GaAl4BN6 (Cm)

The starting structure is that of AlN (P6_3mc), with 1/6 of the Al replaced by Ga and 1/6 of the Al replaced by B in one ordered arrangement.

Structure relaxed by PBE in the program VASP. Also run on that structure: the hybrid HSE06@PBE (GPAW). Relaxed separately: the machine-learned potential PET-OMat-S.

Computing times, on virtual CPUs of a shared server
Method | k-points | One run
PBE (VASP) | 8×8×4 | not given
HSE06@PBE (GPAW) | 4×4×2 | 3.5 min on 2 CPUs
PET-OMat-S | n/a | under 1 s on 1 CPU
One run is the wall time to compute the 12-atom cell from scratch, at fixed geometry with those k-points, plus any analysis of its bands, orbitals and charges, which differs between methods.

A machine-learned potential finds that this structure, once disturbed, distorts and gains at least 38 meV per atom.

The crystal is monoclinic (Cm). Its primitive cell in POSCAR format:
GaAl4BN6
1.0
0 -3.0658 0
-5.6294 1.5329 0.0063
1.8239 0 -6.974
B N Al Ga
1 6 4 1
Direct
0.4545 0.9089 0.8975
0.8653 0.7307 0.8302
0.2359 0.4717 0.0932
0.5072 0.0144 0.1223
0.902 0.804 0.419
0.1819 0.3637 0.4846
0.5602 0.1204 0.788
0.7267 0.4534 0.9452
0.3874 0.7747 0.2671
0.1059 0.2118 0.211
0.7823 0.5647 0.5607
0.0507 0.1015 0.6213

Al has 4 N at 1.84 to 1.94 Å; Ga has 4 N at 1.92 to 1.97 Å; B has 4 N at 1.58 to 1.83 Å.

At 0 K, PET-OMat-S finds it unstable, with imaginary vibration at the zone centre (down to 239i cm⁻¹).

Band gap (eV): PBE gives 3.46, HSE06@PBE gives 4.76
Formation energy (eV/atom): PBE gives −1.062, PET-OMat-S gives −1.115
Volume per atom (Å³): PBE gives 10.03, PET-OMat-S gives 10.02
Harmonic-mean electron mass (m_e): PBE gives 0.345
Harmonic-mean hole mass (m_e): PBE gives 0.79

In PBE the gap is direct; the valence edge is mainly N p.